Crystal record: Sc3InGa2Al4P10 (C2)

This crystal was modelled from In2GaAl2N5 (I-4m2; itself made from AlN by substitution) by replacing 75% of the In by Sc in an ordered pattern, then replacing N by P.

We optimised the atoms and lattice with plane-wave HSE06 in VASP, keeping the symmetry. For comparison we relaxed it with r2SCAN (VASP) and the machine-learned potential PET-MAD-S 1.6.

Computing times, on virtual CPUs of a shared Intel Xeon server
Method | k-points | One run
HSE06 (VASP) | 2×2×2 | 9 min on 16 CPUs
r2SCAN (VASP) | 4×4×4 | 4.3 min on 8 CPUs
PET-MAD-S 1.6 | n/a | under 1 s on 1 CPU
One run is the wall time to compute the 20-atom cell from scratch, at fixed geometry with those k-points, plus any analysis of its bands, orbitals and charges, which differs between methods. Semilocal runs correct the energies, forces and stresses of HSE06 (VASP) for a coarse k-mesh, and a single run's time leaves them out.

The formation energy's elemental references include orthorhombic P. The HSE06 k-mesh is coarse, which can put its gap about 0.1 eV off.

The crystal is monoclinic (C2). Its primitive cell in POSCAR format:
Sc3InGa2Al4P10
1.0
-3.949 3.9436 0
-3.9487 -3.9433 0
1.9744 1.9716 14.4489
P Al Ga In Sc
10 4 2 1 3
Direct
0.747 0.0031 0.5001
0.253 0.497 0.5001
0.7506 0.3896 0.278
0.2494 0.8884 0.278
0.7497 0.7965 0.0927
0.2503 0.2962 0.0927
0.7504 0.203 0.9065
0.2496 0.7035 0.9065
0.7557 0.6169 0.7222
0.2443 0.1053 0.7222
0.5 0.0929 0.1858
0 0.5926 0.1853
0 0.4071 0.8143
0.5 0.9072 0.8143
0 0 0.9999
0.5 0.4998 0.9997
0.5 0.3077 0.6155
0 0.8032 0.6064
0 0.195 0.39
0.5 0.695 0.3899

Property | Method and value
Band gap (eV) | HSE06 gives 1.97, r2SCAN gives 1.49
Formation energy (eV/atom) | HSE06 gives −0.732, r2SCAN gives −0.748, PET-MAD-S 1.6 gives −0.756
Volume per atom (Å³) | HSE06 gives 22.50, r2SCAN gives 22.52, PET-MAD-S 1.6 gives 22.60
Bulk modulus (GPa) | PET-MAD-S 1.6 gives 75

In HSE06 the gap is direct; the valence edge is mainly P p.

At 0 K, PET-MAD-S 1.6 finds a vibration that is very soft or unstable.